Relaxed structures: Ba2SSe

A uniaxial stress strained Ba2SSe along [0001]. Positive strain is tensile. Indices refer to the conventional cell of the ordered crystal (R-3m). On the cubic axes of the simpler crystal in which S and Se aren't told apart, [0001] is of the type <111>. The atoms and the rest of the lattice relaxed, so that the only stress is the imposed one.

Ba2SSe (R-3m), relaxed in HSE06 (VASP):
{"group": "R-3m", "cell": {"a": 4.606, "c": 22.588}, "sites": [["Ba", "6c", 0, 0, 0.2473], ["S", "3b", 0, 0, 0.5], ["Se", "3a", 0, 0, 0]]}

Ba2SSe (R-3m), -0.8% uniaxial strain along [0001], relaxed in HSE06 (VASP):
{"group": "R-3m", "cell": {"a": 4.617, "c": 22.406}, "sites": [["Ba", "6c", 0, 0, 0.2473], ["S", "3b", 0, 0, 0.5], ["Se", "3a", 0, 0, 0]]}

Ba2SSe (R-3m), -0.8% uniaxial strain along [0001], relaxed in PBEsol (Quantum ESPRESSO):
{"group": "R-3m", "cell": {"a": 4.572, "c": 22.183}, "sites": [["Ba", "6c", 0, 0, 0.2472], ["S", "3b", 0, 0, 0.5], ["Se", "3a", 0, 0, 0]]}

Ba2SSe (R-3m), -0.8% uniaxial strain along [0001], relaxed in r2SCAN (VASP):
{"group": "R-3m", "cell": {"a": 4.63, "c": 22.46}, "sites": [["Ba", "6c", 0, 0, 0.2473], ["S", "3b", 0, 0, 0.5], ["Se", "3a", 0, 0, 0]]}

Ba2SSe (R-3m), -1.6% uniaxial strain along [0001], relaxed in HSE06 (VASP):
{"group": "R-3m", "cell": {"a": 4.629, "c": 22.225}, "sites": [["Ba", "6c", 0, 0, 0.2473], ["S", "3b", 0, 0, 0.5], ["Se", "3a", 0, 0, 0]]}

Ba2SSe (R-3m), -1.6% uniaxial strain along [0001], relaxed in PBEsol (Quantum ESPRESSO):
{"group": "R-3m", "cell": {"a": 4.584, "c": 22.004}, "sites": [["Ba", "6c", 0, 0, 0.2472], ["S", "3b", 0, 0, 0.5], ["Se", "3a", 0, 0, 0]]}

Ba2SSe (R-3m), -1.6% uniaxial strain along [0001], relaxed in r2SCAN (VASP):
{"group": "R-3m", "cell": {"a": 4.642, "c": 22.279}, "sites": [["Ba", "6c", 0, 0, 0.2473], ["S", "3b", 0, 0, 0.5], ["Se", "3a", 0, 0, 0]]}

Ba2SSe (R-3m), -2.4% uniaxial strain along [0001], relaxed in HSE06 (VASP):
{"group": "R-3m", "cell": {"a": 4.641, "c": 22.045}, "sites": [["Ba", "6c", 0, 0, 0.2472], ["S", "3b", 0, 0, 0.5], ["Se", "3a", 0, 0, 0]]}

Ba2SSe (R-3m), -2.4% uniaxial strain along [0001], relaxed in PBEsol (Quantum ESPRESSO):
{"group": "R-3m", "cell": {"a": 4.596, "c": 21.825}, "sites": [["Ba", "6c", 0, 0, 0.2472], ["S", "3b", 0, 0, 0.5], ["Se", "3a", 0, 0, 0]]}

Ba2SSe (R-3m), -2.4% uniaxial strain along [0001], relaxed in r2SCAN (VASP):
{"group": "R-3m", "cell": {"a": 4.654, "c": 22.097}, "sites": [["Ba", "6c", 0, 0, 0.2472], ["S", "3b", 0, 0, 0.5], ["Se", "3a", 0, 0, 0]]}

Ba2SSe (R-3m), -2.4% uniaxial strain along [0001], other dimensions held, relaxed in HSE06 (VASP):
{"group": "R-3m", "cell": {"a": 4.606, "c": 22.045}, "sites": [["Ba", "6c", 0, 0, 0.2472], ["S", "3b", 0, 0, 0.5], ["Se", "3a", 0, 0, 0]]}

Ba2SSe (R-3m), -2.4% uniaxial strain along [0001], other dimensions held, relaxed in PBEsol (Quantum ESPRESSO):
{"group": "R-3m", "cell": {"a": 4.56, "c": 21.825}, "sites": [["Ba", "6c", 0, 0, 0.2471], ["S", "3b", 0, 0, 0.5], ["Se", "3a", 0, 0, 0]]}

Ba2SSe (R-3m), -2.4% uniaxial strain along [0001], other dimensions held, relaxed in r2SCAN (VASP):
{"group": "R-3m", "cell": {"a": 4.618, "c": 22.097}, "sites": [["Ba", "6c", 0, 0, 0.2472], ["S", "3b", 0, 0, 0.5], ["Se", "3a", 0, 0, 0]]}
